Relaxed structures: BN

The amount of C in BN was varied, by putting it in place of one N atom (site 1 of 2) in cells of 64, 36 and 16 atoms. In each cell the atoms and the lattice relaxed.

C substituting for N (site 1 of 2) in BN (P-6m2), 3.12% C, spin-polarized, relaxed in rVV10 (our DFT code):
{"group": "Imm2", "cell": {"a": 10.09, "b": 13.245, "c": 8.737}, "sites": [["B", "2a", 0, 0, 0.1244], ["B", "2a", 0, 0, 0.6243], ["B", "2b", 0, 0.5, 0.1317], ["B", "2b", 0, 0.5, 0.6256], ["B", "4c", 0.1236, 0, 0.3747], ["B", "4c", 0.1246, 0, 0.8743], ["B", "4c", 0.1259, 0.5, 0.3771], ["B", "4c", 0.1297, 0.5, 0.872], ["B", "4c", 0.2484, 0, 0.1239], ["B", "4c", 0.2499, 0, 0.625], ["B", "4d", 0, 0.25, 0.4584], ["B", "4d", 0, 0.2503, 0.9584], ["B", "8e", 0.125, 0.2501, 0.2083], ["B", "8e", 0.125, 0.2501, 0.7084], ["B", "8e", 0.25, 0.25, 0.4584], ["C", "2b", 0, 0.5, 0.9586], ["N", "2a", 0, 0, 0.4581], ["N", "2a", 0, 0, 0.9577], ["N", "2b", 0, 0.5, 0.4595], ["N", "4c", 0.1242, 0, 0.208], ["N", "4c", 0.1249, 0, 0.7077], ["N", "4c", 0.126, 0.5, 0.2117], ["N", "4c", 0.1271, 0.5, 0.7061], ["N", "4c", 0.2474, 0, 0.4577], ["N", "4c", 0.2487, 0, 0.9582], ["N", "4d", 0, 0.25, 0.2917], ["N", "4d", 0, 0.2501, 0.7916], ["N", "8e", 0.125, 0.2501, 0.5417], ["N", "8e", 0.125, 0.25, 0.0417], ["N", "8e", 0.25, 0.25, 0.2917]]}

C substituting for N (site 1 of 2) in BN (P-6m2), 5.56% C, spin-polarized, relaxed in r2SCAN+rVV10 (our DFT code):
{"group": "R3m", "cell": {"a": 7.535, "c": 19.492}, "sites": [["B", "3a", 0, 0, 0.2778], ["B", "3a", 0, 0, 0.6111], ["B", "3a", 0, 0, 0.9442], ["B", "9b", 0.2181, 0.4363, 0.4444], ["B", "9b", 0.2219, 0.1109, 0.4447], ["B", "9b", 0.2221, 0.4442, 0.7778], ["B", "18c", 0, 0.3333, 0.611], ["C", "3a", 0, 0, 0.7775], ["N", "3a", 0, 0, 0.1111], ["N", "3a", 0, 0, 0.4447], ["N", "9b", 0.1111, 0.5555, 0.2777], ["N", "9b", 0.1111, 0.5556, 0.9444], ["N", "9b", 0.1111, 0.5556, 0.611], ["N", "18c", 0.0028, 0.334, 0.1112]]}

C substituting for N (site 1 of 2) in BN (P-6m2), 5.56% C, spin-polarized, relaxed in rVV10 (our DFT code):
{"group": "R3m", "cell": {"a": 7.581, "c": 19.866}, "sites": [["B", "3a", 0, 0, 0.2775], ["B", "3a", 0, 0, 0.6111], ["B", "3a", 0, 0, 0.944], ["B", "9b", 0.2185, 0.4369, 0.4445], ["B", "9b", 0.222, 0.111, 0.445], ["B", "9b", 0.2221, 0.4442, 0.7779], ["B", "18c", 0, 0.3333, 0.6109], ["C", "3a", 0, 0, 0.7774], ["N", "3a", 0, 0, 0.1112], ["N", "3a", 0, 0, 0.4451], ["N", "9b", 0.1111, 0.5555, 0.2776], ["N", "9b", 0.1111, 0.5555, 0.9442], ["N", "9b", 0.1111, 0.5556, 0.6109], ["N", "18c", 0.0027, 0.3341, 0.1114]]}

C substituting for N (site 1 of 2) in BN (P-6m2), 12.5% C, spin-polarized, relaxed in r2SCAN+rVV10 (our DFT code):
{"group": "P-6m2", "cell": {"a": 5.051, "c": 6.492}, "sites": [["B", "1b", 0, 0, 0.5], ["B", "1c", "1/3", "2/3", 0], ["B", "3j", 0.3417, 0.1709, 0], ["B", "3k", 0, 0.5, 0.5], ["C", "1a", 0, 0, 0], ["N", "1f", "2/3", "1/3", 0.5], ["N", "3j", 0.5008, 0.0016, 0], ["N", "3k", 0.1667, 0.3334, 0.5]]}

C substituting for N (site 1 of 2) in BN (P-6m2), 12.5% C, spin-polarized, relaxed in rVV10 (our DFT code):
{"group": "P-6m2", "cell": {"a": 5.081, "c": 6.616}, "sites": [["B", "1b", 0, 0, 0.5], ["B", "1c", "1/3", "2/3", 0], ["B", "3j", 0.3408, 0.1704, 0], ["B", "3k", 0.0001, 0.5, 0.5], ["C", "1a", 0, 0, 0], ["N", "1f", "2/3", "1/3", 0.5], ["N", "3j", 0.5008, 0.0016, 0], ["N", "3k", 0.1667, 0.3334, 0.5]]}

C substituting for N (site 1 of 2) in BN (P-6m2), 12.5% C, spin-polarized, relaxed in LDA (ABINIT):
{"group": "P-6m2", "cell": {"a": 5.026, "c": 6.395}, "sites": [["B", "1b", 0, 0, 0.5], ["B", "1c", "1/3", "2/3", 0], ["B", "3j", 0.3409, 0.1705, 0], ["B", "3k", 0.0001, 0.5001, 0.5], ["C", "1a", 0, 0, 0], ["N", "1f", "2/3", "1/3", 0.5], ["N", "3j", 0.5007, 0.0015, 0], ["N", "3k", 0.1667, 0.3335, 0.5]]}
